Monoclinic Sb4S3Te3 from first principles

The starting structure is that of Bi2Te3 (R-3m), with half of the Te replaced by S and Bi replaced by Sb in one ordered arrangement.

Method
Our DFT code relaxed the cell in PBE+D3(BJ), with our DFT code's soft PAW datasets, plane waves to 420 eV, Gaussian smearing of 0.02 eV. That geometry also served for the hybrid HSE06@PBE (GPAW). A copy was also relaxed with the machine-learned potential MACE-MPA-0+D3(BJ).

Computing times, on virtual CPUs of a shared Intel Xeon (Granite Rapids) server
Method | k-points | One run
PBE+D3(BJ) (our DFT code) | 6×4×6 | 1.7 min on 4 CPUs
r2SCAN+D4 (VASP) | 6×4×6 | not given
HSE06@PBE (GPAW) | 4×2×4 | not given
MACE-MPA-0+D3(BJ) | n/a | under 1 s on 1 CPU
One run is the wall time to compute the 10-atom cell from scratch, at fixed geometry with those k-points, plus any analysis of its bands, orbitals and charges, which differs between methods.

Spin-orbit coupling is left out of the properties listed below, though the crystal holds Te. The formation energy's elemental references include the S8 molecule.

Structure
The crystal is monoclinic (Cm). Its primitive cell in POSCAR format:
Sb4S3Te3
1.0
0 4.081 0
-0.8521 0 6.9912
9.7134 -2.0405 -0.0599
S Sb Te
3 4 3
Direct
0.1752 0.3942 0.3504
0.3215 0.1055 0.6431
0.8201 0.6062 0.6402
0.894 0.2958 0.7881
0.6018 0.2088 0.2036
0.3873 0.7949 0.7747
0.1093 0.6927 0.2186
0.9976 0.9971 0.9951
0.6982 0.9025 0.3964
0.495 0.5024 0.9899

Stability
At 0 K, MACE-MPA-0+D3(BJ) finds no imaginary vibration in a supercell of 80 atoms.

Properties
Property | PBE+D3(BJ) | HSE06@PBE | MACE-MPA-0+D3(BJ)
Band gap (eV) | 0.27 | 0.54 | n/a
Formation energy (eV/atom) | −0.192 | n/a | −0.209
Volume per atom (Å³) | 27.69 | n/a | 27.63
Bulk modulus (GPa) | n/a | n/a | 44

The PBE+D3(BJ) gap is so narrow that the bands may be crossed or inverted.